Trigonal InGa4BAs6 from first principles

InGa4BAs6 was built from InGa4BP6 (P3m1; itself made from GaP by substitution) by replacing P by As.

Structure relaxed by r2SCAN in our DFT code. Also run on that structure: the hybrid HSE06 (VASP). Relaxed separately: PBEsol (our DFT code).

Computing times, on virtual CPUs of a shared AMD EPYC server
Method | k-points | One run
r2SCAN (our DFT code) | 8×8×2 | 88 s on 1 CPU
r2SCAN (VASP) | 8×8×2 | not given
PBEsol (our DFT code) | 8×8×2 | 54 s on 1 CPU
TASK (VASP) | 8×8×2 | not given
r2SCAN0 (VASP) | 4×4×1 | not given
HSE06 (VASP) | 4×4×1 | not given
One run is the wall time to compute the 12-atom cell from scratch, at fixed geometry with those k-points, plus any analysis of its bands, orbitals and charges, which differs between methods.

data_InGa4BAs6
_symmetry_space_group_name_H-M 'P3m1'
_symmetry_Int_Tables_number 156
_cell_length_a 3.964
_cell_length_b 3.964
_cell_length_c 19.558
_cell_angle_alpha 90
_cell_angle_beta 90
_cell_angle_gamma 120
loop_
_atom_site_label
_atom_site_fract_x
_atom_site_fract_y
_atom_site_fract_z
B1 0 0 0.0005
As1 0 0 0.1062
As2 0.3333 0.6667 0.2732
As3 0.6667 0.3333 0.4642
As4 0 0 0.6323
As5 0.3333 0.6667 0.8003
As6 0.6667 0.3333 0.9684
Ga1 0.3333 0.6667 0.149
Ga2 0 0 0.5073
Ga3 0.3333 0.6667 0.6753
Ga4 0.6667 0.3333 0.8431
In1 0.6667 0.3333 0.3301

Method | Band gap (eV) | Formation energy (eV/atom) | Volume per atom (Å³) | Bulk modulus (GPa)
r2SCAN | 0.00 | −0.248 | 22.18 | n/a
HSE06 | 0.18 | n/a | n/a | n/a
PBEsol | 0.00 | −0.113 | 22.01 | 71

It has no band gap in r2SCAN. r2SCAN0 typically makes a semiconductor's gap 0.7 eV too wide. The hybrid r2SCAN0 in the program VASP disagrees on the band gap, giving 0.97 eV.

At 0 K, r2SCAN finds no imaginary vibration at the zone centre.